Computed properties of NaLi2Nb3O6 (Cm)

This crystal was built from LiNbO2 (R3m) by replacing 33.3% of the Li by Na in an ordered pattern.

How was it computed?
Structure relaxed by r2SCAN in our DFT code. Also run on that structure: G0W0@HSE06 (VASP). Relaxed separately: PBEsol (our DFT code).

Computing times, on virtual CPUs of a shared AMD EPYC server
Method | k-points | One run
r2SCAN (our DFT code) | 6×6×5 | 82 s on 1 CPU
PBEsol (our DFT code) | 6×6×5 | 46 s on 1 CPU
r2SCAN+D3(BJ)-ATM (our DFT code) | 6×6×5 | 2.3 min on 1 CPU
LMBJ (VASP) | 6×6×5 | not given
HSE06 (VASP) | 4×4×3 | not given
DD-RSH-CAM (our DFT code) | 4×4×3 | 90 s on 1 CPU
G0W0@HSE06 (VASP) | 3×3×3 | not given
evGW@r2SCAN (VASP) | 3×3×2 | not given
One run is the wall time to compute the 12-atom cell from scratch, at fixed geometry with those k-points, plus any analysis of its bands, orbitals and charges, which differs between methods. One run of DD-RSH-CAM (our DFT code) leaves out the run for its permittivity.

The G0W0@HSE06 k-mesh misses a band edge, which was reached by a step of 0.13 eV along the r2SCAN bands.

Where are the atoms?
{"space_group": "Cm (No. 8)", "abc_angstrom": [5.057, 8.758, 5.759], "angles": [90, 106.99, 90], "sites": [["Na", "2a", 0.0017, 0, 0.0049], ["Li", "4b", 0.4988, 0.1668, 0.9971], ["O", "2a", 0.4308, 0, 0.2751], ["O", "4b", 0.4224, 0.3304, 0.2752], ["O", "4b", 0.0891, 0.1712, 0.755], ["O", "2a", 0.5765, 0, 0.755], ["Nb", "4b", 0.1716, 0.3335, 0.5141], ["Nb", "2a", 0.1714, 0, 0.515]]}

What does the calculation predict?
Band gap (eV): r2SCAN gives 1.85, G0W0@HSE06 gives 2.65, PBEsol gives 1.61
Formation energy (eV/atom): r2SCAN gives −2.514, PBEsol gives −2.390
Volume per atom (Å³): r2SCAN gives 10.16, PBEsol gives 10.06
Mean static permittivity: r2SCAN gives 14.4, PBEsol gives 14.6

In r2SCAN the valence edge is mainly Nb d and O p; the conduction edge is mainly Nb d and O p. evGW@r2SCAN tends to overestimate gaps. The self-consistent evGW@r2SCAN in the program VASP gives a band gap of 2.63 eV.

What is known of its stability?
At 0 K, r2SCAN finds no imaginary vibration at the zone centre. Its r2SCAN energy of mixing from LiNbO2 and NaNbO2 in the R3m structure is +21 meV/atom.